Relaxed structures: W

Films of W with (111) faces were cut to different thicknesses. Each has the bulk's composition, and bare surfaces. The in-plane lattice was held at the bulk's, and all atoms relaxed.

The (111) surface of W (Im-3m), 3.6 Å film, relaxed in PBEsol (Quantum ESPRESSO):
4
Lattice="4.4595 0 0 -2.2297 3.862 0 0 0 15.7309" pbc="T T F"
W 0 2.575 6.704
W 2.23 1.287 7.536
W 0 0 8.195
W 0 2.575 9.027

The (111) surface of W (Im-3m), 3.6 Å film, relaxed in PBE (VASP):
4
Lattice="4.4853 0 0 -2.2426 3.8844 0 0 0 15.7309" pbc="T T F"
W 0 2.59 6.719
W 2.243 1.295 7.539
W 0 0 8.192
W 0 2.59 9.012

The (111) surface of W (Im-3m), 7.3 Å film, relaxed in PBEsol (Quantum ESPRESSO):
8
Lattice="4.4595 0 0 -2.2297 3.862 0 0 0 19.372" pbc="T T F"
W 0 2.575 6.746
W 2.23 1.287 7.468
W 0 0 8.166
W 0 2.575 9.262
W 2.23 1.287 10.11
W 0 0 11.206
W 0 2.575 11.904
W 2.23 1.287 12.626

The (111) surface of W (Im-3m), 7.3 Å film, relaxed in PBE (VASP):
8
Lattice="4.4853 0 0 -2.2426 3.8844 0 0 0 19.372" pbc="T T F"
W 0 2.59 6.744
W 2.243 1.295 7.462
W 0 0 8.161
W 0 2.59 9.255
W 2.243 1.295 10.117
W 0 0 11.211
W 0 2.59 11.91
W 2.243 1.295 12.628

The (111) surface of W (Im-3m), 10.9 Å film, relaxed in PBEsol (Quantum ESPRESSO):
12
Lattice="4.4595 0 0 -2.2297 3.862 0 0 0 23.0132" pbc="T T F"
W 0 2.575 6.761
W 2.23 1.287 7.484
W 0 0 8.176
W 0 2.575 9.248
W 2.23 1.287 10.107
W 0 0 11.037
W 0 2.575 11.976
W 2.23 1.287 12.907
W 0 0 13.765
W 0 2.575 14.837
W 2.23 1.287 15.529
W 0 0 16.252

The (111) surface of W (Im-3m), 10.9 Å film, relaxed in PBE (VASP):
12
Lattice="4.4853 0 0 -2.2426 3.8844 0 0 0 23.0132" pbc="T T F"
W 0 2.59 6.752
W 2.243 1.295 7.471
W 0 0 8.159
W 0 2.59 9.231
W 2.243 1.295 10.096
W 0 0 11.035
W 0 2.59 11.978
W 2.243 1.295 12.917
W 0 0 13.782
W 0 2.59 14.854
W 2.243 1.295 15.542
W 0 0 16.261

The (111) surface of W (Im-3m), 14.6 Å film, relaxed in PBEsol (Quantum ESPRESSO):
16
Lattice="4.4595 0 0 -2.2297 3.862 0 0 0 26.6543" pbc="T T F"
W 0 2.575 6.767
W 2.23 1.287 7.478
W 0 0 8.171
W 0 2.575 9.25
W 2.23 1.287 10.113
W 0 0 11.053
W 0 2.575 11.967
W 2.23 1.287 12.888
W 0 0 13.766
W 0 2.575 14.688
W 2.23 1.287 15.602
W 0 0 16.541
W 0 2.575 17.404
W 2.23 1.287 18.483
W 0 0 19.177
W 0 2.575 19.887

The (111) surface of W (Im-3m), 14.6 Å film, relaxed in PBE (VASP):
16
Lattice="4.4853 0 0 -2.2426 3.8844 0 0 0 26.6543" pbc="T T F"
W 0 2.59 6.751
W 2.243 1.295 7.456
W 0 0 8.144
W 0 2.59 9.225
W 2.243 1.295 10.095
W 0 0 11.045
W 0 2.59 11.961
W 2.243 1.295 12.888
W 0 0 13.766
W 0 2.59 14.693
W 2.243 1.295 15.61
W 0 0 16.559
W 0 2.59 17.43
W 2.243 1.295 18.51
W 0 0 19.199
W 0 2.59 19.903
